Relaxed structures: PtCuAl4

In PtCuAl4, one Pt atom in 4 was replaced by Ru or Ag. All runs used one cell of 24 atoms, in which the atoms and the lattice relaxed.

Ru substituting for Pt in PtCuAl4 (I422), 1 in 4, relaxed in PBEsol (VASP):
{"group": "I422", "cell": {"a": 8.583, "c": 9.875}, "sites": [["Al", "16k", 0.0899, 0.2504, 0.1255], ["Al", "16k", 0.092, 0.2465, 0.6225], ["Cu", "4c", 0, 0.5, 0], ["Cu", "4e", 0, 0, 0.25], ["Pt", "2a", 0, 0, 0], ["Pt", "4d", 0, 0.5, 0.25], ["Ru", "2b", 0, 0, 0.5]]}

Ag substituting for Pt in PtCuAl4 (I422), 1 in 4, relaxed in PBEsol (VASP):
{"group": "I422", "cell": {"a": 8.642, "c": 9.904}, "sites": [["Ag", "2b", 0, 0, 0.5], ["Al", "16k", 0.0925, 0.249, 0.1252], ["Al", "16k", 0.0962, 0.2544, 0.629], ["Cu", "4c", 0, 0.5, 0], ["Cu", "4e", 0, 0, 0.2524], ["Pt", "2a", 0, 0, 0], ["Pt", "4d", 0, 0.5, 0.25]]}
